Relaxed structures: GaAl3P3As

Films of GaAl3P3As with (11-20) faces were cut to different thicknesses. Each has the bulk's composition, and bare surfaces. Indices refer to the conventional cell of the ordered crystal (R3m). The in-plane lattice was held at the bulk's, and all atoms relaxed.

The (11-20) surface of GaAl3P3As (R3m), 3.9 Å film, relaxed in LDA (VASP):
16
Lattice="12.861 0 0 -1.1679 6.6104 0 0 0 14.9378" pbc="T T F"
As 5.167 1.817 6.17
P 1.634 3.553 6.338
P 11.003 5.206 6.34
P 8.7 0.169 6.368
Al 2.99 1.895 7.224
Al -0.501 3.56 7.236
Ga 8.884 5.125 7.224
Al 6.556 0.16 7.253
Al 0.083 0.254 7.702
Ga 9.468 1.82 7.714
Al 5.972 3.465 7.685
Al 2.406 5.2 7.714
P 2.218 0.248 8.6
P 11.587 1.901 8.598
P 8.117 3.474 8.57
As 4.583 5.122 8.768

The (11-20) surface of GaAl3P3As (R3m), 5.8 Å film, relaxed in LDA (VASP):
24
Lattice="12.861 0 0 -1.1679 6.6104 0 0 0 16.8756" pbc="T T F"
As 5.274 2.111 6.195
P 8.835 0.416 6.333
P 1.709 3.716 6.334
P 11.098 5.37 6.34
Al 6.578 0.189 6.819
Al 2.967 1.845 6.865
Al -0.524 3.489 6.886
Ga 8.875 5.144 6.89
P 2.234 0.245 8.438
Ga 9.273 1.456 8.438
P 11.603 1.884 8.438
Al 5.792 3.054 8.438
P 8.125 3.535 8.438
Al 2.168 4.736 8.438
As 4.591 5.186 8.438
Al 11.584 6.405 8.438
Al 2.967 1.845 10.011
Al -0.524 3.489 9.99
Ga 8.875 5.144 9.985
Al 6.578 0.189 10.057
P 8.835 0.416 10.543
P 1.709 3.716 10.542
P 11.098 5.37 10.536
As 5.274 2.111 10.681

The (11-20) surface of GaAl3P3As (R3m), 7.8 Å film, relaxed in LDA (VASP):
32
Lattice="12.861 0 0 -1.1679 6.6104 0 0 0 18.8134" pbc="T T F"
As 5.268 2.099 6.124
P 1.705 3.714 6.338
P 11.099 5.369 6.327
P 8.846 0.426 6.356
Al 6.599 0.258 6.921
Al 3.007 1.903 6.969
Al -0.503 3.543 7.008
Ga 8.906 5.189 6.991
Al 5.838 3.154 8.255
Al 2.213 4.825 8.334
Al 11.618 6.488 8.323
Ga 9.31 1.535 8.373
P 2.253 0.3 8.481
P 11.628 1.939 8.516
P 8.151 3.59 8.472
As 4.622 5.246 8.494
P 8.735 0.285 10.341
As 5.206 1.941 10.32
P 1.669 3.605 10.333
P 11.044 5.244 10.298
Ga 8.726 4.84 10.441
Al 2.797 1.52 10.48
Al 12.202 3.183 10.49
Al 5.254 6.459 10.559
Al 0.081 0.238 11.805
Ga 9.49 1.884 11.822
Al 2.423 5.208 11.844
Al 6.015 3.563 11.893
P 2.289 0.409 12.476
P 11.683 2.063 12.487
P 8.262 3.731 12.457
As 4.684 5.404 12.689

The (11-20) surface of GaAl3P3As (R3m), 9.7 Å film, relaxed in LDA (VASP):
40
Lattice="12.861 0 0 -1.1679 6.6104 0 0 0 20.7512" pbc="T T F"
As 5.287 2.15 6.144
P 8.871 0.463 6.365
P 1.718 3.742 6.352
P 11.115 5.403 6.36
Al 6.616 0.288 6.865
Al 3.019 1.925 6.95
Al -0.493 3.561 6.985
Ga 8.918 5.219 6.99
Al 5.848 3.171 8.303
P 2.256 0.304 8.443
Ga 9.315 1.545 8.409
Al 2.216 4.834 8.37
As 4.62 5.255 8.391
Al 11.62 6.496 8.383
P 11.627 1.944 8.468
P 8.164 3.602 8.46
P 8.768 0.337 10.376
Al 2.816 1.556 10.376
As 5.231 2.003 10.376
Al 12.215 3.216 10.376
P 1.687 3.653 10.376
Ga 8.744 4.874 10.376
P 11.072 5.301 10.376
Al 5.278 6.506 10.376
P 2.256 0.304 12.308
Ga 9.315 1.545 12.342
P 11.627 1.944 12.283
P 8.164 3.602 12.291
Al 5.848 3.171 12.448
Al 2.216 4.834 12.381
As 4.62 5.255 12.36
Al 11.62 6.496 12.369
Al 3.019 1.925 13.801
Al -0.493 3.561 13.766
Ga 8.918 5.219 13.762
Al 6.616 0.288 13.887
P 8.871 0.463 14.386
P 1.718 3.742 14.399
P 11.115 5.403 14.391
As 5.287 2.15 14.607
